Relaxed structures: CsGaS2

Biaxial strain was applied to CsGaS2 in the (001) plane. Positive strain is tensile. The atoms and the rest of the lattice relaxed, so that the only stress is the imposed one.

CsGaS2 (C2/c), -2.4% biaxial strain in the (001) plane, relaxed in PBE (GPAW):
{"group": "C2/c", "cell": {"a": 7.546, "b": 12.093, "c": 6.031, "beta": 111.58}, "sites": [["Cs", "4e", 0, 0.3568, 0.75], ["Ga", "4e", 0, 0.0044, 0.25], ["S", "8f", 0.1809, 0.1017, 0.5905]]}

CsGaS2 (C2/c), -1.2% biaxial strain in the (001) plane, relaxed in PBE (GPAW):
{"group": "C2/c", "cell": {"a": 7.639, "b": 12.242, "c": 6.017, "beta": 112.2}, "sites": [["Cs", "4e", 0, 0.3566, 0.25], ["Ga", "4e", 0, 0.0041, 0.75], ["S", "8f", 0.1798, 0.1007, 0.0931]]}

CsGaS2 (C2/c), +1.2% biaxial strain in the (001) plane, relaxed in PBE (GPAW):
{"group": "C2/c", "cell": {"a": 7.825, "b": 12.539, "c": 6.001, "beta": 113.6}, "sites": [["Cs", "4e", 0, 0.3562, 0.25], ["Ga", "4e", 0, 0.0036, 0.75], ["S", "8f", 0.1778, 0.0987, 0.0988]]}

CsGaS2 (C2/c), +2.4% biaxial strain in the (001) plane, relaxed in PBE (GPAW):
{"group": "C2/c", "cell": {"a": 7.918, "b": 12.688, "c": 5.998, "beta": 114.34}, "sites": [["Cs", "4e", 0, 0.3561, 0.75], ["Ga", "4e", 0, 0.0034, 0.25], ["S", "8f", 0.1767, 0.0977, 0.6018]]}

CsGaS2 (C2/c), +2.4% biaxial strain in the (001) plane, other dimensions held, relaxed in PBE (GPAW):
{"group": "C2/c", "cell": {"a": 7.918, "b": 12.688, "c": 6.029, "beta": 113.36}, "sites": [["Cs", "4e", 0, 0.3561, 0.75], ["Ga", "4e", 0, 0.0036, 0.25], ["S", "8f", 0.1757, 0.0971, 0.5976]]}
